Relaxed structures: Au2Ag2In

In Au2Ag2In, every In atom was replaced by Ga or Sn. Each began in the structure of Au2Ag2In, and the atoms and the lattice relaxed within its symmetry.

Au2Ag2In (C2/c), relaxed in PBEsol:
{"group": "C2/c", "cell": {"a": 9.822, "b": 5.103, "c": 7.644, "beta": 113.39}, "sites": [["Ag", "8f", 0.1022, 0.155, 0.4495], ["Au", "8f", 0.1986, 0.3343, 0.1519], ["In", "4e", 0, 0.3452, 0.75]]}

Au2Ag2In (C2/c), relaxed in HSE06:
{"group": "C2/c", "cell": {"a": 9.845, "b": 5.245, "c": 7.766, "beta": 113.9}, "sites": [["Ag", "8f", 0.1019, 0.1513, 0.4493], ["Au", "8f", 0.1999, 0.3353, 0.1519], ["In", "4e", 0, 0.3537, 0.75]]}

Au2Ag2Ga (C2/c), relaxed in r2SCAN:
{"group": "C2/c", "cell": {"a": 9.843, "b": 5.16, "c": 7.443, "beta": 114.76}, "sites": [["Ag", "8f", 0.1056, 0.1337, 0.4502], ["Au", "8f", 0.1822, 0.3618, 0.1444], ["Ga", "4e", 0, 0.3491, 0.75]]}

Au2Ag2Ga (C2/c), relaxed in PBEsol:
{"group": "C2/c", "cell": {"a": 9.673, "b": 5.085, "c": 7.391, "beta": 114.13}, "sites": [["Ag", "8f", 0.1026, 0.1452, 0.45], ["Au", "8f", 0.1895, 0.3534, 0.1457], ["Ga", "4e", 0, 0.3472, 0.75]]}

Au2Ag2Ga (C2/c), relaxed in HSE06:
{"group": "C2/c", "cell": {"a": 9.731, "b": 5.183, "c": 7.526, "beta": 114.51}, "sites": [["Ag", "8f", 0.1023, 0.1454, 0.45], ["Au", "8f", 0.1911, 0.3524, 0.1455], ["Ga", "4e", 0, 0.354, 0.75]]}

Au2Ag2Sn (C2/c), relaxed in PBEsol:
{"group": "C2/c", "cell": {"a": 9.943, "b": 5.171, "c": 7.545, "beta": 112.18}, "sites": [["Ag", "8f", 0.1042, 0.153, 0.95], ["Au", "8f", 0.1977, 0.3281, 0.6533], ["Sn", "4e", 0, 0.3478, 0.25]]}

Au2Ag2Sn (C2/c), relaxed in HSE06:
{"group": "C2/c", "cell": {"a": 10.009, "b": 5.264, "c": 7.647, "beta": 112.12}, "sites": [["Ag", "8f", 0.1035, 0.1528, 0.9498], ["Au", "8f", 0.199, 0.327, 0.653], ["Sn", "4e", 0, 0.3523, 0.25]]}
